Computed properties of VWN (P4/nmm)

VWN was modelled from ZrWN (P4/nmm; itself made from NbCrN by substitution) by replacing Zr by V.

How was it computed?
PBEsol: plane-wave DFT (VASP), gave the structure
PET-OMAD-S: machine-learned potential, relaxed for itself

Computing times, on virtual CPUs of a shared server
Method | k-points | One run
PBEsol (VASP) | 13×13×4 | 2.3 min on 1 CPU
r2SCAN (VASP) | 13×13×4 | 3 min on 2 CPUs
PET-OMAD-S | n/a | under 1 s on 1 CPU
One run is the wall time to compute the 6-atom cell from scratch, at fixed geometry with those k-points, plus any analysis of its bands, orbitals and charges, which differs between methods.

The cell's proportions changed by 27% as it relaxed. The plasma energy is the unscreened one, from the bands' slopes on the Fermi surface, which was sampled on a fine grid of its own, and not on the k-mesh. It is not the plasmon's energy, which is shifted by transitions between bands. Among metals that have been measured, Drude fits to optical data mostly come within 10% of such values for simple and noble metals. They are up to about 40% lower for transition metals and their compounds, and lower still for strongly correlated ones. The mean over directions is a root mean square, and can be far from the value in any one direction: here the values in the basal plane and along c differ by a factor of up to 3.0. Spin-orbit coupling can matter with W: in tests on metals with 5d elements, it lowered the plasma energy by 5% typically and 17% at most. The product ρλ of resistivity and mean free path follows from the Fermi surface alone, which was sampled on a fine grid of its own, and not on the k-mesh. It assumes one mean free path λ for all electrons, and gives neither ρ nor λ by itself. The smaller it is, the less resistivity a thin film's or wire's surfaces add. As a guide to real films it is rough: among metals that have been measured, fits to resistivity against thickness match it for some, and are larger for most, at times tenfold. The mean over directions is a harmonic one, and can be far from the value in any one direction: here the values in the basal plane and along c differ by a factor of up to 8.3. Spin-orbit coupling can matter with W: in tests on W and Pt, it raised ρλ by 10 to 25%.

Where are the atoms?
{"space_group": "P4/nmm (No. 129, origin choice 1)", "abc_angstrom": [2.973, 2.973, 7.406], "angles": [90, 90, 90], "sites": [["N", "2c", 0, 0.5, 0.127], ["V", "2c", 0, 0.5, 0.4066], ["W", "2c", 0.5, 0, 0.1794]]}

What does the calculation predict?
Formation energy (eV/atom): PBEsol gives −0.482, PET-OMAD-S gives −0.477
Volume per atom (Å³): PBEsol gives 10.91, PET-OMAD-S gives 10.87
Drude plasma energy (mean over directions), in eV: PBEsol gives 6.37
Resistivity times mean free path, ρλ (mean over directions), in 10⁻¹⁶ Ω m²: PBEsol gives 8.32

It has no band gap in PBEsol, and the states at the Fermi level are mainly V d and W d.

What is known of its stability?
At 0 K, PET-OMAD-S finds a vibration that is very soft or unstable.